Relaxed structures: BaGe6

In BaGe6, one Ba atom in 4 was replaced by Sr or Cs. All runs used one cell of 28 atoms, in which the atoms and the lattice relaxed.

Sr substituting for Ba in BaGe6 (P21/m), 1 in 4, relaxed in r2SCAN:
{"group": "Cm", "cell": {"a": 9.533, "b": 24.908, "c": 5.896, "beta": 113.79}, "sites": [["Ba", "2a", 0.258, 0, 0.5386], ["Ba", "4b", 0.4894, 0.25, 0.4582], ["Ge", "4b", 0.0028, 0.3946, 0.5025], ["Ge", "4b", 0.1122, 0.073, 0.952], ["Ge", "4b", 0.1138, 0.4236, 0.9534], ["Ge", "4b", 0.1363, 0.1729, 0.0463], ["Ge", "4b", 0.1376, 0.3245, 0.0503], ["Ge", "4b", 0.2487, 0.1428, 0.4964], ["Ge", "4b", 0.25, 0.3568, 0.4987], ["Ge", "4b", 0.3459, 0.1982, 0.8876], ["Ge", "4b", 0.348, 0.3014, 0.8895], ["Ge", "4b", 0.3969, 0.4492, 0.1084], ["Ge", "4b", 0.4088, 0.051, 0.1125], ["Ge", "4b", 0.4988, 0.395, 0.5035], ["Sr", "2a", 0.2637, 0.5, 0.543]]}

Sr substituting for Ba in BaGe6 (P21/m), 1 in 4, relaxed in PBEsol:
{"group": "Cm", "cell": {"a": 9.561, "b": 24.383, "c": 5.843, "beta": 114.11}, "sites": [["Ba", "2a", 0.4924, 0, 0.4637], ["Ba", "4b", 0.2592, 0.25, 0.5362], ["Ge", "4b", 0.0006, 0.142, 0.5011], ["Ge", "4b", 0.0007, 0.3572, 0.5038], ["Ge", "4b", 0.1129, 0.1767, 0.9496], ["Ge", "4b", 0.1137, 0.325, 0.955], ["Ge", "4b", 0.1359, 0.0743, 0.0425], ["Ge", "4b", 0.1371, 0.4279, 0.0494], ["Ge", "4b", 0.2484, 0.1057, 0.4951], ["Ge", "4b", 0.2502, 0.394, 0.4992], ["Ge", "4b", 0.346, 0.052, 0.8923], ["Ge", "4b", 0.3515, 0.4481, 0.8994], ["Ge", "4b", 0.4013, 0.3026, 0.105], ["Ge", "4b", 0.4022, 0.1977, 0.1069], ["Sr", "2a", 0.4884, 0.5, 0.465]]}

Cs substituting for Ba in BaGe6 (P21/m), 1 in 4, relaxed in r2SCAN:
{"group": "Cm", "cell": {"a": 9.414, "b": 25.416, "c": 5.954, "beta": 113.27}, "sites": [["Ba", "2a", 0.2684, 0, 0.5607], ["Ba", "4b", 0.4875, 0.2502, 0.4498], ["Cs", "2a", 0.2592, 0.5, 0.5399], ["Ge", "4b", 0.0038, 0.1058, 0.5034], ["Ge", "4b", 0.1117, 0.4242, 0.948], ["Ge", "4b", 0.1124, 0.0796, 0.9513], ["Ge", "4b", 0.1368, 0.3267, 0.0453], ["Ge", "4b", 0.1372, 0.176, 0.0508], ["Ge", "4b", 0.2489, 0.1459, 0.4976], ["Ge", "4b", 0.2493, 0.3548, 0.4939], ["Ge", "4b", 0.3446, 0.3005, 0.8819], ["Ge", "4b", 0.3473, 0.1996, 0.8863], ["Ge", "4b", 0.3969, 0.0513, 0.1191], ["Ge", "4b", 0.4115, 0.4489, 0.1186], ["Ge", "4b", 0.4984, 0.1068, 0.5039]]}

Cs substituting for Ba in BaGe6 (P21/m), 1 in 4, relaxed in PBEsol:
{"group": "Cm", "cell": {"a": 9.428, "b": 24.953, "c": 5.892, "beta": 113.55}, "sites": [["Ba", "2a", 0.2658, 0, 0.5514], ["Ba", "4b", 0.4886, 0.2502, 0.4554], ["Cs", "2a", 0.2586, 0.5, 0.5371], ["Ge", "4b", 0.0027, 0.1062, 0.5032], ["Ge", "4b", 0.1121, 0.4249, 0.9488], ["Ge", "4b", 0.113, 0.0789, 0.954], ["Ge", "4b", 0.1365, 0.3249, 0.044], ["Ge", "4b", 0.1371, 0.1779, 0.0508], ["Ge", "4b", 0.2488, 0.1452, 0.4979], ["Ge", "4b", 0.2493, 0.3548, 0.4938], ["Ge", "4b", 0.346, 0.3009, 0.8869], ["Ge", "4b", 0.3484, 0.1988, 0.8913], ["Ge", "4b", 0.3977, 0.0518, 0.1129], ["Ge", "4b", 0.4084, 0.4484, 0.1141], ["Ge", "4b", 0.4993, 0.1072, 0.5027]]}
